Monoclinic HgGePAs from first principles

HgGePAs was built from ZnGePAs (Cc) by replacing Zn by Hg.

Structure relaxed by PBEsol in the program GPAW. Relaxed separately: the hybrid HSE06 (VASP) and the machine-learned potential MACE-MPA-0.

Computing times, on virtual CPUs of a shared Intel Xeon server
Method | k-points | One run
PBEsol (GPAW) | 6×6×5 | 3.3 min on 2 CPUs
LC-ωPBE (VASP) | 3×3×3 | not given
HSE06 (VASP) | 3×3×3 | not given
MACE-MPA-0 | n/a | under 1 s on 1 CPU
One run is the wall time to compute the 8-atom cell from scratch, at fixed geometry with those k-points, plus any analysis of its bands, orbitals and charges, which differs between methods. Semilocal runs correct the energies, forces and stresses of HSE06 (VASP) for a coarse k-mesh, and a single run's time leaves them out.

Spin-orbit coupling is left out of the properties listed below, though the crystal holds Hg. The formation energy's elemental references include orthorhombic P. The HSE06 k-mesh is coarse, which can put its gap about 0.1 eV off.

Band gap (eV): PBEsol gives 0.00, HSE06 gives 0.28
Formation energy (eV/atom): PBEsol gives 0.010, HSE06 gives −0.021, MACE-MPA-0 gives 0.045
Volume per atom (Å³): PBEsol gives 23.72, HSE06 gives 23.70, MACE-MPA-0 gives 24.44
Bulk modulus (GPa): PBEsol gives 68, MACE-MPA-0 gives 56
Shear modulus (GPa): PBEsol gives 33, MACE-MPA-0 gives 18
Debye temperature from elasticity (K): PBEsol gives 256, MACE-MPA-0 gives 191

It has no band gap in PBEsol.

At 0 K, PBEsol finds no imaginary vibration at the zone centre.

The crystal is monoclinic (Cc). Its primitive cell in extended XYZ format, in Å:
8
Lattice="4.1218 -4.1259 0.0166 4.1218 4.1259 0.0166 -4.0702 0 5.5634" pbc="T T T"
P 4.1 -0.888 1.427
P 2.065 0.888 4.208
Hg 0.049 -2.972 5.57
Hg 2.084 2.972 2.788
Ge 2.194 -1.006 2.806
Ge 4.23 1.006 0.024
As -1.839 1.096 4.165
As 0.196 -1.096 1.383

Hg has 2 As at 2.63 to 2.65 and 2 P at 2.52 to 2.53 Å; Ge has 2 As at 2.45 and 2 P at 2.36 Å.